Mg2BrCl3 (Cm)

Mg2BrCl3 was derived from MgBr2 (P-3m1) by replacing 75% of the Br by Cl in an ordered pattern.

How was it computed?
VASP relaxed the cell in PBE+D3(BJ), with PBE PAW potentials (Mg, Cl, Br), a 370 eV cutoff, Gaussian smearing of 0.02 eV. That geometry also served for the hybrid HSE06@PBE (GPAW).

Computing times, on virtual CPUs of a shared server
Method | k-points | One run
PBE+D3(BJ) (VASP) | 7×7×7 | not given
HSE06@PBE (GPAW) | 4×4×4 | 7.9 min on 2 CPUs
One run is the wall time to compute the 6-atom cell from scratch, at fixed geometry with those k-points, plus any analysis of its bands, orbitals and charges, which differs between methods.

Where are the atoms?
{"space_group": "Cm (No. 8)", "abc_angstrom": [13.556, 3.67, 6.343], "angles": [90, 117.84, 90], "sites": [["Mg", "2a", 0.0031, 0, 0.0057], ["Mg", "2a", 0.5029, 0, 0.5003], ["Cl", "2a", 0.6165, 0, 0.2814], ["Cl", "2a", 0.1156, 0, 0.7836], ["Cl", "2a", 0.8895, 0, 0.2231], ["Br", "2a", 0.3724, 0, 0.7059]]}

What does the calculation predict?
Property | Method and value
Band gap (eV) | PBE+D3(BJ) gives 4.94, HSE06@PBE gives 6.17
Volume per atom (Å³) | PBE+D3(BJ) gives 23.25
Mean static permittivity | PBE+D3(BJ) gives 5.6
Bulk modulus (GPa) | PBE+D3(BJ) gives 21
Harmonic-mean electron mass (m_e) | PBE+D3(BJ) gives 0.354
Mean electronic permittivity | PBE+D3(BJ) gives 3.01
Shear modulus (GPa) | PBE+D3(BJ) gives 13

In PBE+D3(BJ) the gap is nearly direct in this ordered cell; the valence edge is mainly Br p; the conduction edge is mainly Cl s and Mg s.

What is known of its stability?
At 0 K, PBE+D3(BJ) finds no imaginary vibration at the zone centre. Its PBE+D3(BJ) energy of mixing from MgBr2 and MgCl2 in the P-3m1 structure is +6 meV/atom.